Relaxed structures: ZrCuSi2

One point defect at a time was put into ZrCuSi2: Cu vacancy; Zr-on-Cu antisite; Zr vacancy. The perfect cell has 32 atoms. Its lattice was held, and the atoms relaxed.

A neutral Cu vacancy in ZrCuSi2 (P4/nmm), 32-atom cell, relaxed in PBEsol (VASP):
{"group": "I-4m2", "cell": {"a": 7.359, "c": 17.888}, "sites": [["Cu", "2a", 0, 0, 0], ["Cu", "4f", 0, 0.5, 0.0015], ["Cu", "8g", 0.2451, 0.2451, 0], ["Si", "2c", 0, 0.5, 0.25], ["Si", "2d", 0, 0.5, 0.75], ["Si", "4e", 0, 0, 0.2493], ["Si", "8h", 0.2488, 0.2512, 0.75], ["Si", "8i", 0, 0.2376, 0.5767], ["Si", "8i", 0, 0.2476, 0.0878], ["Zr", "8i", 0, 0.2489, 0.3685], ["Zr", "8i", 0, 0.2547, 0.8689]]}

A neutral Zr-on-Cu antisite in ZrCuSi2 (P4/nmm), 32-atom cell, relaxed in PBEsol (VASP):
{"group": "I-4m2", "cell": {"a": 7.359, "c": 17.888}, "sites": [["Cu", "2b", 0, 0, 0.5], ["Cu", "4f", 0, 0.5, 0.0024], ["Cu", "8g", 0.2455, 0.2455, 0.5], ["Si", "2c", 0, 0.5, 0.25], ["Si", "2d", 0, 0.5, 0.75], ["Si", "4e", 0, 0, 0.2503], ["Si", "8h", 0.2473, 0.2527, 0.25], ["Si", "8i", 0, 0.2513, 0.5864], ["Si", "8i", 0, 0.2626, 0.0973], ["Zr", "2a", 0, 0, 0], ["Zr", "8i", 0, 0.2443, 0.3661], ["Zr", "8i", 0, 0.2544, 0.8663]]}

A neutral Zr vacancy in ZrCuSi2 (P4/nmm), 32-atom cell, relaxed in PBEsol (VASP):
{"group": "I4mm", "cell": {"a": 7.359, "c": 17.888}, "sites": [["Cu", "8d", 0, 0.2487, 0], ["Cu", "8d", 0, 0.2541, 0.502], ["Si", "2a", 0, 0, 0.4201], ["Si", "2a", 0, 0, 0.9114], ["Si", "4b", 0, 0.5, 0.4132], ["Si", "8c", 0.2407, 0.2407, 0.0886], ["Si", "8d", 0, 0.2486, 0.7496], ["Si", "8d", 0, 0.2495, 0.2464], ["Zr", "2a", 0, 0, 0.632], ["Zr", "4b", 0, 0.5, 0.1314], ["Zr", "8c", 0.248, 0.248, 0.3672]]}
